Relaxed structures: ZnHg2SSe2

Hydrostatic pressure was applied to ZnHg2SSe2. The atoms and the lattice relaxed at each pressure.

ZnHg2SSe2 (P3m1), unstable to distortion according to a learned potential, relaxed in LDA (Quantum ESPRESSO):
{"group": "P3m1", "cell": {"a": 3.803, "c": 9.508}, "sites": [["Hg", "1a", 0, 0, 0.9842], ["Hg", "1c", "2/3", "1/3", 0.3416], ["S", "1c", "2/3", "1/3", 0.8102], ["Se", "1a", 0, 0, 0.5238], ["Se", "1b", "1/3", "2/3", 0.1624], ["Zn", "1b", "1/3", "2/3", 0.6778]]}

ZnHg2SSe2 (P3m1), unstable to distortion according to a learned potential, relaxed in MS-B86bl (VASP):
{"group": "P3m1", "cell": {"a": 3.893, "c": 9.73}, "sites": [["Hg", "1a", 0, 0, 0.9876], ["Hg", "1c", "2/3", "1/3", 0.3418], ["S", "1c", "2/3", "1/3", 0.8089], ["Se", "1a", 0, 0, 0.5216], ["Se", "1b", "1/3", "2/3", 0.1623], ["Zn", "1b", "1/3", "2/3", 0.6778]]}

ZnHg2SSe2 (P3m1), at 1.5 GPa, relaxed in r2SCAN (VASP):
{"group": "P3m1", "cell": {"a": 3.861, "c": 9.671}, "sites": [["Hg", "1a", 0, 0, 0.985], ["Hg", "1c", "2/3", "1/3", 0.3418], ["S", "1c", "2/3", "1/3", 0.8097], ["Se", "1a", 0, 0, 0.5235], ["Se", "1b", "1/3", "2/3", 0.1618], ["Zn", "1b", "1/3", "2/3", 0.6782]]}

ZnHg2SSe2 (P3m1), at 1.5 GPa, relaxed in PBEsol (VASP):
{"group": "P3m1", "cell": {"a": 3.821, "c": 9.573}, "sites": [["Hg", "1a", 0, 0, 0.9841], ["Hg", "1c", "2/3", "1/3", 0.3418], ["S", "1c", "2/3", "1/3", 0.8101], ["Se", "1a", 0, 0, 0.5241], ["Se", "1b", "1/3", "2/3", 0.1623], ["Zn", "1b", "1/3", "2/3", 0.6777]]}

ZnHg2SSe2 (P3m1), at 1.5 GPa, relaxed in MS-B86bl (VASP):
{"group": "P3m1", "cell": {"a": 3.864, "c": 9.672}, "sites": [["Hg", "1a", 0, 0, 0.9871], ["Hg", "1c", "2/3", "1/3", 0.3416], ["S", "1c", "2/3", "1/3", 0.809], ["Se", "1a", 0, 0, 0.5218], ["Se", "1b", "1/3", "2/3", 0.1622], ["Zn", "1b", "1/3", "2/3", 0.6782]]}

ZnHg2SSe2 (P3m1), at 3 GPa, relaxed in r2SCAN (VASP):
{"group": "P3m1", "cell": {"a": 3.838, "c": 9.616}, "sites": [["Hg", "1a", 0, 0, 0.9846], ["Hg", "1c", "2/3", "1/3", 0.3418], ["S", "1c", "2/3", "1/3", 0.8099], ["Se", "1a", 0, 0, 0.5238], ["Se", "1b", "1/3", "2/3", 0.1619], ["Zn", "1b", "1/3", "2/3", 0.6779]]}

ZnHg2SSe2 (P3m1), at 3 GPa, relaxed in PBEsol (VASP):
{"group": "P3m1", "cell": {"a": 3.798, "c": 9.524}, "sites": [["Hg", "1a", 0, 0, 0.9838], ["Hg", "1c", "2/3", "1/3", 0.3418], ["S", "1c", "2/3", "1/3", 0.8101], ["Se", "1a", 0, 0, 0.5243], ["Se", "1b", "1/3", "2/3", 0.1623], ["Zn", "1b", "1/3", "2/3", 0.6776]]}

ZnHg2SSe2 (P3m1), at 3 GPa, relaxed in MS-B86bl (VASP):
{"group": "P3m1", "cell": {"a": 3.836, "c": 9.622}, "sites": [["Hg", "1a", 0, 0, 0.9864], ["Hg", "1c", "2/3", "1/3", 0.3416], ["S", "1c", "2/3", "1/3", 0.8091], ["Se", "1a", 0, 0, 0.5221], ["Se", "1b", "1/3", "2/3", 0.162], ["Zn", "1b", "1/3", "2/3", 0.6788]]}

ZnHg2SSe2 (P3m1), at 6 GPa, relaxed in r2SCAN (VASP):
{"group": "P3m1", "cell": {"a": 3.797, "c": 9.519}, "sites": [["Hg", "1a", 0, 0, 0.9841], ["Hg", "1c", "2/3", "1/3", 0.3419], ["S", "1c", "2/3", "1/3", 0.8103], ["Se", "1a", 0, 0, 0.5245], ["Se", "1b", "1/3", "2/3", 0.1622], ["Zn", "1b", "1/3", "2/3", 0.677]]}

ZnHg2SSe2 (P3m1), at 6 GPa, relaxed in PBEsol (VASP):
{"group": "P3m1", "cell": {"a": 3.758, "c": 9.439}, "sites": [["Hg", "1a", 0, 0, 0.9833], ["Hg", "1c", "2/3", "1/3", 0.342], ["S", "1c", "2/3", "1/3", 0.8101], ["Se", "1a", 0, 0, 0.5247], ["Se", "1b", "1/3", "2/3", 0.1623], ["Zn", "1b", "1/3", "2/3", 0.6776]]}

ZnHg2SSe2 (P3m1), at 6 GPa, relaxed in LDA (Quantum ESPRESSO):
{"group": "P3m1", "cell": {"a": 3.724, "c": 9.34}, "sites": [["Hg", "1a", 0, 0, 0.9831], ["Hg", "1c", "2/3", "1/3", 0.3419], ["S", "1c", "2/3", "1/3", 0.8101], ["Se", "1a", 0, 0, 0.5249], ["Se", "1b", "1/3", "2/3", 0.1624], ["Zn", "1b", "1/3", "2/3", 0.6775]]}

ZnHg2SSe2 (P3m1), at 6 GPa, relaxed in MS-B86bl (VASP):
{"group": "P3m1", "cell": {"a": 3.788, "c": 9.536}, "sites": [["Hg", "1a", 0, 0, 0.9858], ["Hg", "1c", "2/3", "1/3", 0.3414], ["S", "1c", "2/3", "1/3", 0.8092], ["Se", "1a", 0, 0, 0.5224], ["Se", "1b", "1/3", "2/3", 0.1619], ["Zn", "1b", "1/3", "2/3", 0.6793]]}
